Crystal record: Hg3Ag3P2 (Pmmm)

This crystal was modelled from Na3Li3P2 (Pmmm; itself made from Li3N by substitution) by replacing Li by Ag, then replacing Na by Hg.

The geometry is from PBEsol (VASP, 450 eV cutoff) under symmetry constraints. Values from the machine-learned potential SevenNet-0 follow a separate relaxation.

Computing times, on virtual CPUs of a shared server
Method | k-points | One run
PBEsol (VASP) | 8×7×5 | 2.2 min on 6 CPUs
r2SCAN (VASP) | 8×7×5 | 11 min on 4 CPUs
SevenNet-0 | n/a | under 1 s on 1 CPU
One run is the wall time to compute the 8-atom cell from scratch, at fixed geometry with those k-points, plus any analysis of its bands, orbitals and charges, which differs between methods.

The cell's proportions changed by 41% as it relaxed. A machine-learned potential finds that this structure, once disturbed, distorts and gains at least 127 meV per atom. The density of states is a broadened average over interpolated bands, and can be 20% or more from the value at the Fermi level itself. The formation energy's elemental references include orthorhombic P.

The crystal is orthorhombic (Pmmm). Its primitive cell in extended XYZ format, in Å:
8
Lattice="4.1595 0 0 0 4.9439 0 0 0 9.965" pbc="T T T"
Ag 2.08 0 1.434
Ag 2.08 2.472 4.982
Ag 2.08 0 8.531
Hg 0 2.472 0
Hg 0 0 3.275
Hg 0 0 6.69
P 0 0 0
P 2.08 0 4.982

At 0 K, SevenNet-0 finds it unstable, with imaginary vibration at the zone centre (down to 79i cm⁻¹). In PBEsol it is unstable against its elements.

Property | Method and value
Formation energy (eV/atom) | PBEsol gives 0.373, SevenNet-0 gives 0.237
Volume per atom (Å³) | PBEsol gives 25.62, SevenNet-0 gives 26.73
Density of states at E_F (states/eV per atom) | PBEsol gives 0.38

It has no band gap in PBEsol.